Relaxed structures: IrRhZnAl

In IrRhZnAl, a fraction x of the Al atoms was replaced by In. Every composition used one cell of 16 atoms with 4 of these sites, and the atoms and the lattice relaxed.

IrRhZnAl (P-43m), relaxed in BEEF-vdW (VASP):
{"group": "P-43m", "cell": {"a": 6.054}, "sites": [["Al", "1b", 0.5, 0.5, 0.5], ["Al", "3c", 0, 0.5, 0.5], ["Ir", "4e", 0.2543, 0.2543, 0.7457], ["Rh", "4e", 0.2524, 0.2524, 0.2524], ["Zn", "1a", 0, 0, 0], ["Zn", "3d", 0, 0, 0.5]]}

IrRhZnAl (P-43m), relaxed in HSE06 (our DFT code):
{"group": "P-43m", "cell": {"a": 5.97}, "sites": [["Al", "1b", 0.5, 0.5, 0.5], ["Al", "3c", 0, 0.5, 0.5], ["Ir", "4e", 0.254, 0.254, 0.746], ["Rh", "4e", 0.2528, 0.2528, 0.2528], ["Zn", "1a", 0, 0, 0], ["Zn", "3d", 0, 0, 0.5]]}

Ir4Rh4Zn4Al3In (P-42m), relaxed in PBEsol (our DFT code):
{"group": "P-42m", "cell": {"a": 5.998, "c": 6.07}, "sites": [["Al", "1d", 0.5, 0.5, 0], ["Al", "2e", 0, 0.5, 0], ["In", "1b", 0.5, 0.5, 0.5], ["Ir", "4n", 0.2468, 0.2468, 0.2401], ["Rh", "4n", 0.2464, 0.2464, 0.7574], ["Zn", "1a", 0, 0, 0], ["Zn", "1c", 0, 0, 0.5], ["Zn", "2f", 0, 0.5, 0.5]]}

Ir4Rh4Zn4Al3In (P-42m), relaxed in HSE06 (our DFT code):
{"group": "P-42m", "cell": {"a": 6.008, "c": 6.096}, "sites": [["Al", "1d", 0.5, 0.5, 0], ["Al", "2e", 0, 0.5, 0], ["In", "1b", 0.5, 0.5, 0.5], ["Ir", "4n", 0.2484, 0.2484, 0.238], ["Rh", "4n", 0.2477, 0.2477, 0.7594], ["Zn", "1a", 0, 0, 0], ["Zn", "1c", 0, 0, 0.5], ["Zn", "2f", 0, 0.5, 0.5]]}

Ir2Rh2Zn2AlIn (P-42m), relaxed in PBEsol (our DFT code):
{"group": "P-42m", "cell": {"a": 6.081, "c": 6.084}, "sites": [["Al", "1b", 0.5, 0.5, 0.5], ["Al", "1d", 0.5, 0.5, 0], ["In", "2f", 0, 0.5, 0.5], ["Ir", "4n", 0.2541, 0.2541, 0.2393], ["Rh", "4n", 0.252, 0.252, 0.7599], ["Zn", "1a", 0, 0, 0], ["Zn", "1c", 0, 0, 0.5], ["Zn", "2e", 0, 0.5, 0]]}

Ir2Rh2Zn2AlIn (P-42m), relaxed in BEEF-vdW (VASP):
{"group": "P-42m", "cell": {"a": 6.196, "c": 6.181}, "sites": [["Al", "1b", 0.5, 0.5, 0.5], ["Al", "1d", 0.5, 0.5, 0], ["In", "2f", 0, 0.5, 0.5], ["Ir", "4n", 0.2567, 0.2567, 0.2401], ["Rh", "4n", 0.2534, 0.2534, 0.7595], ["Zn", "1a", 0, 0, 0], ["Zn", "1c", 0, 0, 0.5], ["Zn", "2e", 0, 0.5, 0]]}

Ir2Rh2Zn2AlIn (P-42m), relaxed in HSE06 (our DFT code):
{"group": "P-42m", "cell": {"a": 6.106, "c": 6.09}, "sites": [["Al", "1b", 0.5, 0.5, 0.5], ["Al", "1d", 0.5, 0.5, 0], ["In", "2f", 0, 0.5, 0.5], ["Ir", "4n", 0.2562, 0.2562, 0.2408], ["Rh", "4n", 0.254, 0.254, 0.7589], ["Zn", "1a", 0, 0, 0], ["Zn", "1c", 0, 0, 0.5], ["Zn", "2e", 0, 0.5, 0]]}

Ir4Rh4Zn4AlIn3 (P-43m), relaxed in PBEsol (our DFT code):
{"group": "P-43m", "cell": {"a": 6.139}, "sites": [["Al", "1b", 0.5, 0.5, 0.5], ["In", "3c", 0, 0.5, 0.5], ["Ir", "4e", 0.2462, 0.2462, 0.7538], ["Rh", "4e", 0.2455, 0.2455, 0.2455], ["Zn", "1a", 0, 0, 0], ["Zn", "3d", 0, 0, 0.5]]}

Ir4Rh4Zn4AlIn3 (P-43m), relaxed in HSE06 (our DFT code):
{"group": "P-43m", "cell": {"a": 6.16}, "sites": [["Al", "1b", 0.5, 0.5, 0.5], ["In", "3c", 0, 0.5, 0.5], ["Ir", "4e", 0.2482, 0.2482, 0.7518], ["Rh", "4e", 0.2471, 0.2471, 0.2471], ["Zn", "1a", 0, 0, 0], ["Zn", "3d", 0, 0, 0.5]]}

IrRhZnIn (P-43m), relaxed in PBEsol (our DFT code):
{"group": "P-43m", "cell": {"a": 6.187}, "sites": [["In", "1b", 0.5, 0.5, 0.5], ["In", "3c", 0, 0.5, 0.5], ["Ir", "4e", 0.2407, 0.2407, 0.7593], ["Rh", "4e", 0.2409, 0.2409, 0.2409], ["Zn", "1a", 0, 0, 0], ["Zn", "3d", 0, 0, 0.5]]}

IrRhZnIn (P-43m), relaxed in BEEF-vdW (VASP):
{"group": "P-43m", "cell": {"a": 6.31}, "sites": [["In", "1b", 0.5, 0.5, 0.5], ["In", "3c", 0, 0.5, 0.5], ["Ir", "4e", 0.2415, 0.2415, 0.7585], ["Rh", "4e", 0.2413, 0.2413, 0.2413], ["Zn", "1a", 0, 0, 0], ["Zn", "3d", 0, 0, 0.5]]}

IrRhZnIn (P-43m), relaxed in HSE06 (our DFT code):
{"group": "P-43m", "cell": {"a": 6.21}, "sites": [["In", "1b", 0.5, 0.5, 0.5], ["In", "3c", 0, 0.5, 0.5], ["Ir", "4e", 0.2422, 0.2422, 0.7578], ["Rh", "4e", 0.2421, 0.2421, 0.2421], ["Zn", "1a", 0, 0, 0], ["Zn", "3d", 0, 0, 0.5]]}
